CsRbMg2As2 (P4mm)

This crystal was built from CsRbMg2P2 (P4mm) by replacing P by As.

How was it computed?
We optimised the atoms and lattice with plane-wave r2SCAN in VASP, keeping the symmetry. We then ran the hybrid HSE06 (VASP) on the result.

Computing times, on virtual CPUs of a shared AMD EPYC server
Method | k-points | One run
r2SCAN (VASP) | 5×5×3 | not given
rSCAN (GPAW) | 5×5×3 | 2.2 min on 2 CPUs
HSE06 (VASP) | 3×3×2 | not given
DD-r2SCANH (VASP) | 3×3×2 | not given
One run is the wall time to compute the 6-atom cell from scratch, at fixed geometry with those k-points, plus any analysis of its bands, orbitals and charges, which differs between methods. One run of DD-r2SCANH (VASP) leaves out the run for its permittivity.

For the thermal conductivity, force constants were fitted to randomly displaced supercells, with k-meshes of their own, for the phonons' Boltzmann equation with three-phonon, four-phonon and isotope scattering. The crystal is perfect, ordered and at its 0 K volume, and conduction and scattering by electrons are left out. With r2SCAN or PBEsol, half of about 90 measured crystals came within a fifth and nine in ten within a factor of 2, not counting the softest and most anharmonic, for which no value is given. Where no program gave Born charges under r2SCAN, PBEsol's were used, which in eleven tests changed a value by up to 4%. A random alloy can conduct several times less than an ordered one, and tens of times less if its masses differ widely. A learned potential lacks long-range dipole forces, and is typically 10 to 25% from DFT.

Where are the atoms?
data_CsRbMg2As2
_symmetry_space_group_name_H-M 'P4mm'
_symmetry_Int_Tables_number 99
_cell_length_a 4.617
_cell_length_b 4.617
_cell_length_c 8.448
_cell_angle_alpha 90
_cell_angle_beta 90
_cell_angle_gamma 90
loop_
_atom_site_label
_atom_site_fract_x
_atom_site_fract_y
_atom_site_fract_z
Mg1 0 0.5 0.6394
As1 0 0 0.4672
As2 0.5 0.5 0.8092
Rb1 0.5 0.5 0.2961
Cs1 0 0 0.0044

What does the calculation predict?
Property | r2SCAN | HSE06
Band gap (eV) | 1.62 | 1.79
Formation energy (eV/atom) | −0.831 | n/a
Volume per atom (Å³) | 30.02 | n/a
Mean lattice thermal conductivity at 300 K (W/(m K)) | 2.48 | n/a

In r2SCAN the gap is indirect; the valence edge is mainly As p. All-electron PBEsol in the program Elk disagrees on the band gap, giving 1.00 eV. WC in the program ABINIT disagrees on the band gap, giving 1.02 eV.

What is known of its stability?
At 0 K, r2SCAN finds no imaginary vibration at the zone centre.